Crystal record: Tl2NiF5 (Cmcm)

The starting structure is that of Tl2SbF5 (Cmcm), with Sb replaced by Ni.

VASP relaxed the atoms and the lattice in PBE+U, with PBE PAW potentials (F, Ni_pv, Tl_d), a 520 eV cutoff, Gaussian smearing of 0.05 eV, U = 6.2 eV on Ni d and 4×4×4 k-points along the computed cell's own vectors. r2SCAN was run once at that geometry, with no U, from the same starting spins. The spins are collinear and spin–orbit coupling is left out, so no moment has an orbital part. An atom's moment is the part within a sphere round it, so the atoms' moments needn't add up to the cell's. In a test, such moments on V to Ni lay typically 0.2 to 0.4 μB from measured ordered moments. In a test, a search of spin orders like the one below ended with antiparallel spins for three in four known antiferromagnets, and with parallel ones for seven in eight ferromagnets.

Computing times, on virtual CPUs of a shared Intel Xeon server
Method | k-points | Work | Runs | Total CPU time
PBE+U (VASP) | 4×4×4 | 1 cell of 16 atoms, relaxed | 16 | 8 h
r2SCAN (VASP) | 4×4×4 | 1 cell of 16 atoms, fixed geometry | 1 | 86 min
A total includes any relaxation, mostly from another method's geometry, and further runs for band edges, spin states, other properties or references, whose cells and meshes can differ.

A machine-learned potential finds that the relaxed structure, once disturbed, distorts and gains about 77 meV per atom or more. In a metal, r2SCAN tends to overstate moments. The PBE+U formation energy is against the pure elements, each relaxed by the same method but with no U on Ni. It includes the fitted corrections of Wang et al. (2021) that the Materials Project uses: −0.462 eV for each F and −2.541 eV for each Ni. In a test on known compounds, such values lay typically 0.05 eV per atom from measured enthalpies, and over 0.18 in one case of ten. It doesn't show whether the crystal is stable against other compounds.

The crystal is orthorhombic (Cmcm). Its 16-atom cell in POSCAR format:
Tl2NiF5
1.0
3.02 -7.1874 0
3.02 7.1874 0
0 0 6.0706
F Ni Tl
10 2 4
Direct
0.1302 0.3375 0.0249
0.8698 0.6625 0.9751
0.8698 0.6625 0.5249
0.6625 0.8698 0.4751
0.1302 0.3375 0.4751
0.3375 0.1302 0.5249
0.3375 0.1302 0.9751
0.6625 0.8698 0.0249
0.7436 0.2564 0.25
0.2564 0.7436 0.75
0.8824 0.1176 0.25
0.1176 0.8824 0.75
0.2489 0.7511 0.25
0.7511 0.2489 0.75
0.5708 0.4292 0.25
0.4292 0.5708 0.75

Spin moments in μB, in the same order of atoms:
PBE+U: −0.03 0.03 0.03 −0.03 −0.03 0.03 0.03 −0.03 0.04 −0.04 1.78 −1.78 0.00 0.00 0.26 −0.26
r2SCAN: −0.02 0.02 0.02 −0.02 −0.02 0.02 0.02 −0.02 0.06 −0.06 1.63 −1.63 0.00 0.00 0.29 −0.29

Property | Method and value
Net spin moment of the 16-atom cell | PBE+U gives 0.00 μB, r2SCAN gives 0.00 μB
Formation energy | PBE+U gives −2.046 eV/atom
Volume | PBE+U gives 16.47 Å³ per atom

In PBE+U the state given has antiparallel spins that cancel, and no gap or one of under 0.1 eV. Its spins started with sizes of 3 μB on Ni. The crystal was first relaxed from a start with parallel spins, and one other pattern of signs was then tried at that geometry. That lay 22 meV per atom of Ni below the first state, so it was relaxed in its turn and is the one given. The first had parallel spins, with a net moment of 2.76 μB for this cell. An order that wasn't tried may lie lower. The relaxation kept the symmetry of the atoms and their starting spins. Any distortions of under 0.02 Å were then averaged out.